Relaxed structures: SrBi2O4

The amount of Pd in SrBi2O4 was varied, by putting it in place of one Bi atom (site 2 of 2) in cells of 28 and 14 atoms. In each cell the atoms and the lattice relaxed.

Pd substituting for Bi (site 2 of 2) in SrBi2O4 (C2/m), 12.5% Pd, spin-polarized, relaxed in r2SCAN+rVV10:
28
Lattice="-0.3643 4.2681 5.897 0.3771 4.2743 -5.8992 -9.4359 -2.1506 -0.3248" pbc="T T T"
O -7.479 2.126 -5.137
Bi -1.597 4.184 -4.791
Sr -4.789 2.13 -4.514
O -6.008 4.251 -3.528
O -2.712 2.128 -2.958
Bi -1.273 6.405 -1.767
Sr -4.258 4.304 -1.717
Bi -7.414 2.112 -1.426
Pd -1.717 2.126 -1.321
O -5.396 2.157 -1.179
O -1.676 4.168 -1.107
O -5.473 6.357 -1.064
O -7.742 4.263 -0.722
O -7.435 0 -0.645
O -1.899 6.398 0.239
O -1.388 2.124 0.578
O -7.755 2.146 0.74
O -3.956 0.033 0.765
O -3.949 4.22 0.77
Bi -1.969 4.346 1.109
Sr -5.17 2.126 1.338
Bi -8.175 0.011 1.356
Bi -8.231 4.253 1.369
O -6.427 4.282 2.341
O -3.444 2.135 3.186
Sr -4.683 4.207 4.204
Bi -7.845 2.144 4.512
O -2.063 4.352 4.789

Pd substituting for Bi (site 2 of 2) in SrBi2O4 (C2/m), 12.5% Pd, spin-polarized, relaxed in rVV10:
28
Lattice="-0.39 4.3387 5.9906 0.402 4.3477 -5.995 -9.4852 -2.1858 -0.2921" pbc="T T T"
O -7.556 2.16 -5.186
Bi -1.584 4.249 -4.838
Sr -4.803 2.163 -4.547
O -6.022 4.315 -3.547
O -2.635 2.173 -3.044
Bi -1.248 6.515 -1.798
Sr -4.281 4.395 -1.714
Bi -7.452 2.146 -1.446
Pd -1.686 2.167 -1.338
O -5.391 2.198 -1.183
O -1.661 4.245 -1.121
O -5.509 6.448 -1.023
O -7.903 4.33 -0.745
O -7.493 0 -0.649
O -1.801 6.51 0.274
O -1.35 2.166 0.6
O -4.004 0.017 0.789
O -7.791 2.186 0.778
O -3.993 4.307 0.789
Bi -1.98 4.435 1.158
Bi -8.245 0.02 1.394
Sr -5.189 2.163 1.365
Bi -8.308 4.314 1.422
O -6.461 4.36 2.409
O -3.505 2.173 3.259
Sr -4.748 4.252 4.313
Bi -7.939 2.175 4.606
O -2.086 4.428 4.868

Pd substituting for Bi (site 2 of 2) in SrBi2O4 (C2/m), 25% Pd, spin-polarized, relaxed in r2SCAN+rVV10:
14
Lattice="0 4.1888 0 -0.0977 0 5.804 9.2568 -2.0944 0.7655" pbc="T T T"
O 8.099 0 0.96
O 1.529 0 1.311
O 5.378 2.094 1.311
Bi 7.376 2.094 1.713
Sr 4.114 0 1.847
Bi 1.113 2.094 1.918
O 2.914 2.094 2.949
O 6.381 0 3.334
Sr 4.884 2.094 4.614
Bi 1.789 0 4.935
Pd 7.424 0 4.937
O 3.824 0 5.153
O 7.407 2.094 5.237
O 1.882 2.094 5.766

Pd substituting for Bi (site 2 of 2) in SrBi2O4 (C2/m), 25% Pd, spin-polarized, relaxed in rVV10:
14
Lattice="0 4.2512 0 -0.1023 0 5.8866 9.352 -2.1256 0.7706" pbc="T T T"
O 8.231 0 0.964
O 1.516 0 1.339
O 5.385 2.126 1.348
Bi 7.42 2.126 1.756
Sr 4.137 0 1.872
Bi 1.096 2.126 1.947
O 2.934 2.126 3.017
O 6.551 0 3.296
Sr 4.909 2.126 4.707
Bi 1.803 0 4.993
Pd 7.541 0 4.988
O 3.883 0 5.234
O 7.431 2.126 5.29
O 1.913 2.126 5.849
